Crystal record: SnMo3Se8 (R-3)

SnMo3Se8 was derived from PdSe2 (Pbca) by replacing 75% of the Pd by Mo in an ordered pattern, then replacing Pd by Sn.

How was it computed?
The geometry is from r2SCAN (our DFT code, 500 eV cutoff) under symmetry constraints. Values from the hybrid HSE06 (our DFT code) and PBEsol (our DFT code) follow a separate relaxation.

Computing times, on virtual CPUs of a shared AMD EPYC server
Method | k-points | One run
r2SCAN (our DFT code) | 5×5×5 | 2.4 min on 1 CPU
PBEsol (our DFT code) | 5×5×5 | 86 s on 1 CPU
r2SCAN (our DFT code, second run) | 5×5×5 | 71 s on 2 CPUs
v2-sregTM (VASP) | 5×5×5 | not given
HSE06 (our DFT code) | 5×5×5 | 2 min on 16 CPUs
HSE06 (VASP) | 3×3×3 | not given
PBEsol+DMFT (w2dynamics) | 6×6×6 | not given
One run is the wall time to compute the 12-atom cell from scratch, at fixed geometry with those k-points, plus any analysis of its bands, orbitals and charges, which differs between methods. DMFT's k-points and times are for primitive cells, which can have fewer atoms, and one run covers its bands and all the iterations of its loop.

r2SCAN tends to overstate a metal's moments. HSE06 tends to make a metal's bands too wide and its moments too large, so a GGA is often nearer to measurement. Bulk SnMo3Se8 was computed with parallel spins. At its relaxed geometry under PBEsol, the lower of two antiparallel starts ends within 15 meV per magnetic atom, so the true order is left open. That test may not hold for r2SCAN, which finds much larger moments.

Where are the atoms?
The crystal is trigonal (R-3). Its primitive cell in fractional coordinates:
a, b, c = 6.402, 6.402, 6.402 Å; α, β, γ = 90.51°, 90.51°, 90.51°
Se 0.1404 0.0968 0.3641
Se 0.8596 0.9032 0.6359
Se 0.3663 0.8663 0.8663
Se 0.6337 0.1337 0.1337
Se 0.5968 0.3641 0.6404
Se 0.4032 0.6359 0.3596
Se 0.8641 0.6404 0.0968
Se 0.1359 0.3596 0.9032
Mo 0 0 0
Mo 0.5 0 0.5
Mo 0.5 0.5 0
Sn 0 0.5 0.5

What does the calculation predict?
Method | Formation energy (eV/atom) | Spin moment per atom (μB) | Volume per atom (Å³) | Bulk modulus (GPa)
r2SCAN | −0.317 | 0.38 | 21.86 | n/a
HSE06 | −0.287 | 0.40 | 21.61 | n/a
PBEsol | −0.243 | 0.20 | 20.57 | 96

It has no band gap in r2SCAN. It has none in HSE06 either. Dynamical mean-field theory (PBEsol+DMFT in w2dynamics; U = 3.2 eV and J = 0.53 eV on Mo d; a static U of 3 eV on Se p) describes the paramagnet at 600 K. Such results depend on U and J, and some true Mott insulators stay metals. The paramagnet is a metal whose quasiparticles are damped, so its mass enhancement is rough. It has a mass enhancement of 2.7 and unscreened d moments of up to 1.2 μB.

What is known of its stability?
At 0 K, r2SCAN finds no imaginary vibration at the zone centre.